Relaxed structures: NbW3Se7Te

In NbW3Se7Te, one Se atom in 21 (site 4 of 7) was replaced by P, S or I. All runs used one cell of 36 atoms, in which the atoms and the lattice relaxed.

NbW3Se7Te (P3m1), relaxed in rVV10:
{"group": "P3m1", "cell": {"a": 3.42, "c": 26.44}, "sites": [["Nb", "1b", "1/3", "2/3", 0.8707], ["Se", "1b", "1/3", "2/3", 0.1948], ["Se", "1b", "1/3", "2/3", 0.5602], ["Se", "1b", "1/3", "2/3", 0.6867], ["Se", "1c", "2/3", "1/3", 0.3137], ["Se", "1c", "2/3", "1/3", 0.4401], ["Se", "1c", "2/3", "1/3", 0.8056], ["Se", "1c", "2/3", "1/3", 0.9359], ["Te", "1b", "1/3", "2/3", 0.0597], ["W", "1b", "1/3", "2/3", 0.3769], ["W", "1c", "2/3", "1/3", 0.1322], ["W", "1c", "2/3", "1/3", 0.6234]]}

P substituting for Se (site 4 of 7) in NbW3Se7Te (P3m1), 1 in 21, relaxed in r2SCAN+D3(BJ):
{"group": "P31m", "cell": {"a": 5.826, "c": 26.154}, "sites": [["Nb", "3c", 0, 0.6695, 0.1264], ["P", "1a", 0, 0, 0.0696], ["Se", "1a", 0, 0, 0.1934], ["Se", "1a", 0, 0, 0.561], ["Se", "1a", 0, 0, 0.6864], ["Se", "2b", "1/3", "2/3", 0.0619], ["Se", "2b", "1/3", "2/3", 0.192], ["Se", "2b", "1/3", "2/3", 0.561], ["Se", "2b", "1/3", "2/3", 0.6864], ["Se", "3c", 0, 0.6663, 0.807], ["Se", "3c", 0, 0.6665, 0.3135], ["Se", "3c", 0, 0.6667, 0.4389], ["Te", "3c", 0, 0.6676, 0.941], ["W", "1a", 0, 0, 0.3762], ["W", "1a", 0, 0, 0.8688], ["W", "2b", "1/3", "2/3", 0.3763], ["W", "2b", "1/3", "2/3", 0.8691], ["W", "3c", 0, 0.6667, 0.6237]]}

P substituting for Se (site 4 of 7) in NbW3Se7Te (P3m1), 1 in 21, relaxed in rVV10:
{"group": "P31m", "cell": {"a": 5.92, "c": 26.39}, "sites": [["Nb", "3c", 0, 0.6691, 0.1268], ["P", "1a", 0, 0, 0.0702], ["Se", "1a", 0, 0, 0.1944], ["Se", "1a", 0, 0, 0.56], ["Se", "1a", 0, 0, 0.6867], ["Se", "2b", "1/3", "2/3", 0.0618], ["Se", "2b", "1/3", "2/3", 0.1931], ["Se", "2b", "1/3", "2/3", 0.56], ["Se", "2b", "1/3", "2/3", 0.6867], ["Se", "3c", 0, 0.6663, 0.806], ["Se", "3c", 0, 0.6666, 0.3129], ["Se", "3c", 0, 0.6667, 0.4397], ["Te", "3c", 0, 0.6677, 0.9414], ["W", "1a", 0, 0, 0.3763], ["W", "1a", 0, 0, 0.8685], ["W", "2b", "1/3", "2/3", 0.3763], ["W", "2b", "1/3", "2/3", 0.8688], ["W", "3c", 0, 0.6667, 0.6234]]}

S substituting for Se (site 4 of 7) in NbW3Se7Te (P3m1), 1 in 21, relaxed in r2SCAN+D3(BJ):
{"group": "P31m", "cell": {"a": 5.82, "c": 26.142}, "sites": [["Nb", "3c", 0, 0.6702, 0.1273], ["S", "1a", 0, 0, 0.0688], ["Se", "1a", 0, 0, 0.1935], ["Se", "1a", 0, 0, 0.5609], ["Se", "1a", 0, 0, 0.6864], ["Se", "2b", "1/3", "2/3", 0.0626], ["Se", "2b", "1/3", "2/3", 0.1918], ["Se", "2b", "1/3", "2/3", 0.5609], ["Se", "2b", "1/3", "2/3", 0.6864], ["Se", "3c", 0, 0.6663, 0.8068], ["Se", "3c", 0, 0.6665, 0.3132], ["Se", "3c", 0, 0.6667, 0.4388], ["Te", "3c", 0, 0.6675, 0.941], ["W", "1a", 0, 0, 0.376], ["W", "1a", 0, 0, 0.8687], ["W", "2b", "1/3", "2/3", 0.376], ["W", "2b", "1/3", "2/3", 0.869], ["W", "3c", 0, 0.6667, 0.6237]]}

S substituting for Se (site 4 of 7) in NbW3Se7Te (P3m1), 1 in 21, relaxed in rVV10:
{"group": "P31m", "cell": {"a": 5.914, "c": 26.388}, "sites": [["Nb", "3c", 0, 0.6703, 0.1276], ["S", "1a", 0, 0, 0.069], ["Se", "1a", 0, 0, 0.1944], ["Se", "1a", 0, 0, 0.5599], ["Se", "1a", 0, 0, 0.6868], ["Se", "2b", "1/3", "2/3", 0.0624], ["Se", "2b", "1/3", "2/3", 0.1926], ["Se", "2b", "1/3", "2/3", 0.5599], ["Se", "2b", "1/3", "2/3", 0.6867], ["Se", "3c", 0, 0.6663, 0.8059], ["Se", "3c", 0, 0.6665, 0.3128], ["Se", "3c", 0, 0.6667, 0.4396], ["Te", "3c", 0, 0.6675, 0.9414], ["W", "1a", 0, 0, 0.3762], ["W", "1a", 0, 0, 0.8685], ["W", "2b", "1/3", "2/3", 0.3762], ["W", "2b", "1/3", "2/3", 0.8687], ["W", "3c", 0, "2/3", 0.6234]]}

I substituting for Se (site 4 of 7) in NbW3Se7Te (P3m1), 1 in 21, relaxed in r2SCAN+D3(BJ):
{"group": "P31m", "cell": {"a": 5.84, "c": 26.469}, "sites": [["I", "1a", 0, 0, 0.0594], ["Nb", "3c", 0, 0.6609, 0.1346], ["Se", "1a", 0, 0, 0.1962], ["Se", "1a", 0, 0, 0.5599], ["Se", "1a", 0, 0, 0.6836], ["Se", "2b", "1/3", "2/3", 0.0704], ["Se", "2b", "1/3", "2/3", 0.1983], ["Se", "2b", "1/3", "2/3", 0.5599], ["Se", "2b", "1/3", "2/3", 0.6836], ["Se", "3c", 0, 0.6666, 0.4392], ["Se", "3c", 0, 0.6669, 0.3155], ["Se", "3c", 0, 0.6671, 0.8034], ["Te", "3c", 0, 0.6651, 0.9356], ["W", "1a", 0, 0, 0.3773], ["W", "1a", 0, 0, 0.865], ["W", "2b", "1/3", "2/3", 0.3773], ["W", "2b", "1/3", "2/3", 0.8646], ["W", "3c", 0, 0.6667, 0.6218]]}

I substituting for Se (site 4 of 7) in NbW3Se7Te (P3m1), 1 in 21, relaxed in rVV10:
{"group": "P31m", "cell": {"a": 5.935, "c": 26.704}, "sites": [["I", "1a", 0, 0, 0.0588], ["Nb", "3c", 0, 0.6605, 0.1346], ["Se", "1a", 0, 0, 0.1968], ["Se", "1a", 0, 0, 0.5591], ["Se", "1a", 0, 0, 0.6842], ["Se", "2b", "1/3", "2/3", 0.0697], ["Se", "2b", "1/3", "2/3", 0.199], ["Se", "2b", "1/3", "2/3", 0.5591], ["Se", "2b", "1/3", "2/3", 0.6842], ["Se", "3c", 0, 0.6666, 0.4403], ["Se", "3c", 0, 0.6669, 0.3152], ["Se", "3c", 0, 0.6671, 0.8025], ["Te", "3c", 0, 0.665, 0.936], ["W", "1a", 0, 0, 0.3778], ["W", "1a", 0, 0, 0.8647], ["W", "2b", "1/3", "2/3", 0.3777], ["W", "2b", "1/3", "2/3", 0.8643], ["W", "3c", 0, 0.6667, 0.6217]]}
